Tl4F3Br (Pmmm)

Tl4F3Br was derived from Cs4H3Br (Pmmm) by replacing H by F, then replacing Cs by Tl.

VASP relaxed the cell in HSE06, with PBE PAW potentials (F, Br, Tl_d), a 520 eV cutoff, Gaussian smearing of 0.02 eV, 25% exact exchange screened at 0.2 1/Å, and energies, forces and stresses corrected to twice the k-points along each axis by r2SCAN's change. A copy was also relaxed with r2SCAN (VASP) and the machine-learned potential SevenNet-l3i5.

Computing times, on virtual CPUs of a shared Intel Xeon server
Method | k-points | One run
HSE06 (VASP) | 4×3×2 | not given
r2SCAN (VASP) | 6×4×3 | not given
SCAN (GPAW) | 6×4×3 | 2.2 min on 6 CPUs
PBEsol0 (VASP) | 4×2×2 | not given
SevenNet-l3i5 | n/a | under 1 s on 1 CPU
One run is the wall time to compute the 8-atom cell from scratch, at fixed geometry with those k-points, plus any analysis of its bands, orbitals and charges, which differs between methods. Semilocal runs correct the energies, forces and stresses of HSE06 (VASP) for a coarse k-mesh, and a single run's time leaves them out.

A machine-learned potential finds that this structure, once disturbed, distorts and gains at least 63 meV per atom. Spin-orbit coupling is left out of the properties listed below, though the crystal holds Tl. The formation energy's elemental references include the Br2 molecule. The HSE06 k-mesh is coarse, which can put its gap about 0.05 eV off.

data_Tl4F3Br
_symmetry_space_group_name_H-M 'Pmmm'
_symmetry_Int_Tables_number 47
_cell_length_a 4.107
_cell_length_b 6.228
_cell_length_c 8.485
_cell_angle_alpha 90
_cell_angle_beta 90
_cell_angle_gamma 90
loop_
_atom_site_label
_atom_site_fract_x
_atom_site_fract_y
_atom_site_fract_z
F1 0 0.5 0
F2 0.5 0 0.2322
Br1 0 0.5 0.5
Tl1 0 0 0
Tl2 0 0 0.5
Tl3 0.5 0.5 0.2073

Band gap (eV): HSE06 gives 2.55, r2SCAN gives 1.79
Formation energy (eV/atom): HSE06 gives −1.458, r2SCAN gives −1.563, SevenNet-l3i5 gives −1.486
Volume per atom (Å³): HSE06 gives 27.13, r2SCAN gives 25.85, SevenNet-l3i5 gives 26.95
Harmonic-mean electron mass (m_e): HSE06 gives 0.376, r2SCAN gives 0.356
Harmonic-mean hole mass (m_e): HSE06 gives 0.39

SOGGA11 in the program VASP has no result, as its relaxation didn't settle in 14 steps.

At 0 K, local-orbital vdW-DF-cx in the program SIESTA finds it unstable, with imaginary vibration at the zone centre (down to 104i cm⁻¹).